Relaxed structures: YbRh2Si2

One point defect at a time was put into YbRh2Si2: Si vacancy; Rh vacancy; Si-on-Rh antisite. The perfect cell has 25 atoms. Its lattice was held, and the atoms relaxed.

YbRh2Si2 (I4/mmm), relaxed in r2SCAN (doubtful):
{"group": "I4/mmm", "cell": {"a": 4.042, "c": 9.936}, "sites": [["Rh", "4d", 0, 0.5, 0.25], ["Si", "4e", 0, 0, 0.3758], ["Yb", "2a", 0, 0, 0]]}

YbRh2Si2 (I4/mmm), relaxed in PBEsol:
{"group": "I4/mmm", "cell": {"a": 4.012, "c": 9.908}, "sites": [["Rh", "4d", 0, 0.5, 0.25], ["Si", "4e", 0, 0, 0.3769], ["Yb", "2a", 0, 0, 0]]}

A neutral Si vacancy in YbRh2Si2 (I4/mmm), 25-atom cell, relaxed in r2SCAN (doubtful):
{"group": "I4", "cell": {"a": 9.039, "c": 9.936}, "sites": [["Rh", "4b", 0, 0.5, 0.0499], ["Rh", "8c", 0.0979, 0.7982, 0.5527], ["Rh", "8c", 0.1005, 0.8018, 0.0457], ["Si", "2a", 0, 0, 0.4314], ["Si", "8c", 0.0988, 0.2996, 0.9264], ["Si", "8c", 0.1046, 0.3024, 0.674], ["Yb", "2a", 0, 0, 0.8017], ["Yb", "8c", 0.0994, 0.2951, 0.2989]]}

A neutral Si vacancy in YbRh2Si2 (I4/mmm), 25-atom cell, relaxed in PBEsol:
{"group": "I4", "cell": {"a": 8.971, "c": 9.908}, "sites": [["Rh", "4b", 0, 0.5, 0.0499], ["Rh", "8c", 0.0978, 0.7988, 0.5517], ["Rh", "8c", 0.0993, 0.8037, 0.0479], ["Si", "2a", 0, 0, 0.4255], ["Si", "8c", 0.0989, 0.2993, 0.9254], ["Si", "8c", 0.1046, 0.302, 0.6749], ["Yb", "2a", 0, 0, 0.8011], ["Yb", "8c", 0.1002, 0.2967, 0.2993]]}

A neutral Rh vacancy in YbRh2Si2 (I4/mmm), 25-atom cell, relaxed in r2SCAN (doubtful):
{"group": "I-4", "cell": {"a": 9.039, "c": 9.936}, "sites": [["Rh", "2d", 0, 0.5, 0.75], ["Rh", "8g", 0.1005, 0.8047, 0.2484], ["Rh", "8g", 0.1037, 0.7982, 0.7502], ["Si", "4e", 0, 0, 0.3759], ["Si", "8g", 0.0962, 0.3108, 0.1372], ["Si", "8g", 0.0969, 0.3011, 0.8789], ["Yb", "2a", 0, 0, 0], ["Yb", "8g", 0.1002, 0.3011, 0.497]]}

A neutral Rh vacancy in YbRh2Si2 (I4/mmm), 25-atom cell, relaxed in PBEsol:
{"group": "I-4", "cell": {"a": 8.971, "c": 9.908}, "sites": [["Rh", "2d", 0, 0.5, 0.75], ["Rh", "8g", 0.1009, 0.8053, 0.2477], ["Rh", "8g", 0.1042, 0.7983, 0.7508], ["Si", "4e", 0, 0, 0.3766], ["Si", "8g", 0.0945, 0.3146, 0.1377], ["Si", "8g", 0.0967, 0.3018, 0.881], ["Yb", "2a", 0, 0, 0], ["Yb", "8g", 0.1007, 0.3, 0.4979]]}

A neutral Si-on-Rh antisite in YbRh2Si2 (I4/mmm), 25-atom cell, relaxed in r2SCAN (doubtful):
{"group": "I-4", "cell": {"a": 9.039, "c": 9.936}, "sites": [["Rh", "2d", 0, 0.5, 0.75], ["Rh", "8g", 0.0978, 0.7969, 0.2496], ["Rh", "8g", 0.1014, 0.7997, 0.7493], ["Si", "2c", 0, 0.5, 0.25], ["Si", "4e", 0, 0, 0.3756], ["Si", "8g", 0.0997, 0.2987, 0.8751], ["Si", "8g", 0.1031, 0.2957, 0.1188], ["Yb", "2a", 0, 0, 0], ["Yb", "8g", 0.0981, 0.3005, 0.5006]]}

A neutral Si-on-Rh antisite in YbRh2Si2 (I4/mmm), 25-atom cell, relaxed in PBEsol:
{"group": "I-4", "cell": {"a": 8.971, "c": 9.908}, "sites": [["Rh", "2d", 0, 0.5, 0.75], ["Rh", "8g", 0.0976, 0.7962, 0.2498], ["Rh", "8g", 0.1012, 0.8, 0.7492], ["Si", "2c", 0, 0.5, 0.25], ["Si", "4e", 0, 0, 0.377], ["Si", "8g", 0.0997, 0.2985, 0.8758], ["Si", "8g", 0.1034, 0.2951, 0.1172], ["Yb", "2a", 0, 0, 0], ["Yb", "8g", 0.0979, 0.3008, 0.5006]]}
